Relaxed structures: PdS

One point defect at a time was put into PdS: Pd vacancy (site 1 of 3); Pd vacancy (site 2 of 3). The perfect cell has 32 atoms. Its lattice was held, and the atoms relaxed.

PdS (P42/m), relaxed in PBE (VASP):
{"group": "P4_2/m", "cell": {"a": 6.508, "c": 6.666}, "sites": [["Pd", "2c", 0, 0.5, 0], ["Pd", "2e", 0, 0, 0.25], ["Pd", "4j", 0.2572, 0.5308, 0.5], ["S", "8k", 0.1933, 0.3075, 0.2277]]}

A neutral Pd vacancy (site 1 of 3) in PdS (P42/m), 32-atom cell, relaxed in PBE (VASP):
31
Lattice="-6.5083 6.5083 0 -6.5083 -6.5083 0 6.5083 0 6.6657" pbc="T T T"
Pd -6.472 -3.244 0
Pd -9.543 -1.674 0
Pd -9.96 1.641 0
Pd -3.492 1.69 0
Pd -6.604 3.308 0
S -5.239 -4.511 1.521
S -7.735 -1.999 1.523
S -5.285 2.032 1.514
S -1.264 -1.991 1.599
Pd -6.486 0.003 1.73
Pd 0.001 -0.026 1.706
S -4.511 -1.262 1.798
S -8.509 1.25 1.82
S -2.023 1.244 1.79
S -4.497 5.243 1.815
Pd -1.627 -3.47 3.35
Pd -4.843 -3.032 3.329
Pd -3.264 -0.014 3.315
Pd -1.627 3.039 3.316
Pd -4.843 3.477 3.336
Pd 3.244 -0.014 3.351
S -2.001 1.25 4.846
S -2.023 -5.264 4.876
S -4.497 -1.265 4.85
S 1.997 -1.262 4.868
Pd 0.022 0.003 4.935
Pd -6.507 -0.026 4.96
S -1.227 -1.999 5.142
S -5.239 1.997 5.145
S -1.264 4.518 5.066
S 1.224 2.032 5.152

A neutral Pd vacancy (site 2 of 3) in PdS (P42/m), 32-atom cell, relaxed in PBE (VASP):
{"group": "I-4", "cell": {"a": 9.204, "c": 13.331}, "sites": [["Pd", "2b", 0, 0, 0.5], ["Pd", "4e", 0, 0, 0.2508], ["Pd", "8g", 0.1014, 0.3674, 0.8751], ["Pd", "8g", 0.1018, 0.3637, 0.3769], ["Pd", "8g", 0.2476, 0.752, 0.876], ["S", "8g", 0.0558, 0.7453, 0.9901], ["S", "8g", 0.0575, 0.7503, 0.7609], ["S", "8g", 0.0588, 0.7494, 0.2596], ["S", "8g", 0.0593, 0.7497, 0.4896]]}
